Crystal record: TaPtS3Se (Pm)

The starting structure is that of PtS2 (P-3m1), with 1/2 of the Pt replaced by Ta and 1/4 of the S replaced by Se in one ordered arrangement.

Method
We optimised the atoms and lattice with plane-wave PBE+D3(BJ) in GPAW, keeping the symmetry.

Computing times, on virtual CPUs of a shared server
Method | k-points | One run
PBE+D3(BJ) (GPAW) | 6×11×6 | 2.4 min on 6 CPUs
r2SCAN (VASP) | 6×11×6 | not given
One run is the wall time to compute the 6-atom cell from scratch, at fixed geometry with those k-points, plus any analysis of its bands, orbitals and charges, which differs between methods.

The density of states is a broadened average over interpolated bands, and can be 20% or more from the value at the Fermi level itself. The formation energy's elemental references include the S8 molecule.

Structure
The crystal is monoclinic (Pm). Its primitive cell in extended XYZ format, in Å:
6
Lattice="5.7159 0 -0.1221 0 3.4487 0 -0.1356 0 5.9119" pbc="T T T"
S 4.053 0 1.869
S 1.59 1.724 0.89
S 4.305 1.724 4.775
Se 1.299 0 3.936
Ta 5.669 0 0.186
Pt 5.608 1.724 2.637

Properties
Property | PBE+D3(BJ)
Formation energy (eV/atom) | −0.675
Volume per atom (Å³) | 19.41
Density of states at E_F (states/eV per atom) | 0.56

It has no band gap in PBE+D3(BJ), and the states at the Fermi level are mainly Pt d, Ta d and S p.